TaGaAs (C2)

The starting structure is that of TaSi2 (P6_222), with Si replaced by equal parts of Ga and As in one ordered arrangement.

Method
The geometry is from PBEsol (GPAW, 450 eV cutoff) under symmetry constraints. Values from the machine-learned potential MACE-MPA-0 follow a separate relaxation.

Computing times, on virtual CPUs of a shared server
Method | k-points | One run
PBEsol (GPAW) | 8×8×5 | 74 s on 8 CPUs
MACE-MPA-0 | n/a | under 1 s on 1 CPU
One run is the wall time to compute the 9-atom cell from scratch, at fixed geometry with those k-points, plus any analysis of its bands, orbitals and charges, which differs between methods.

The density of states is a broadened average over interpolated bands, and can be 20% or more from the value at the Fermi level itself.

Structure
Monoclinic, C2 (No. 5), with a = 4.940 Å, b = 8.607 Å, c = 6.757 Å, β = 91.5°
Ga 4c (0.254, 0.413, 0.672), 2a (0, 0.843, 0)
As 4c (0.248, 0.076, 0.660), 2a (0, 0.173, 0)
Ta 2a (0, 0.509, 0), 4c (0.251, 0.248, 0.334)

Properties
Method | Formation energy (eV/atom) | Volume per atom (Å³) | Bulk modulus (GPa) | Density of states at E_F (states/eV per atom)
PBEsol | −0.314 | 15.95 | n/a | 0.43
MACE-MPA-0 | −0.230 | 16.00 | 200 | n/a

It has no band gap in PBEsol, and the states at the Fermi level are mainly Ta d.

Stability
At 0 K, MACE-MPA-0 finds no imaginary vibration in a supercell of 72 atoms.